Crystal record: Li4La4Si5Ge (Cm)

Li4La4Si5Ge was modelled from Li2La2Ge3 (Cmcm) by replacing 83.3% of the Ge by Si in an ordered pattern.

PBEsol: plane-wave DFT (VASP), gave the structure
PET-MAD-S 1.6: machine-learned potential, relaxed for itself

Computing times, on virtual CPUs of a shared Intel Xeon server
Method | k-points | One run
PBEsol (VASP) | 6×4×6 | 5.1 min on 6 CPUs
HSE06 (VASP) | 3×2×3 | 6.7 min on 8 CPUs
PET-MAD-S 1.6 | n/a | under 1 s on 1 CPU
One run is the wall time to compute the 14-atom cell from scratch, at fixed geometry with those k-points, plus any analysis of its bands, orbitals and charges, which differs between methods.

The crystal is monoclinic (Cm). Its primitive cell in POSCAR format:
Li4La4Si5Ge
1.0
4.4723 0 0
0 0 6.8481
2.2361 -9.334 -0.0001
Li Si Ge La
4 5 1 4
Direct
0.1885 0.5603 0.6231
0.8128 0.0633 0.3745
0.8107 0.4406 0.3786
0.1872 0.9384 0.6256
0.0576 0.0744 0.8847
0.9426 0.928 0.1149
0.059 0.4222 0.882
0.2802 0.2491 0.4396
0.7201 0.7522 0.5598
0.9407 0.572 0.1186
0.4488 0.2483 0.1025
0.5523 0.7492 0.8954
0.6597 0.2479 0.6806
0.3399 0.7542 0.3202

Method | Formation energy (eV/atom) | Volume per atom (Å³) | Bulk modulus (GPa)
PBEsol | −0.662 | 20.42 | n/a
PET-MAD-S 1.6 | −0.699 | 21.24 | 61

It has no band gap in PBEsol.

At 0 K, PET-MAD-S 1.6 finds no imaginary vibration in a supercell of 56 atoms. Its PBEsol energy of mixing from Li2La2Ge3 and Li2La2Si3 in the Cmcm structure is +8 meV/atom.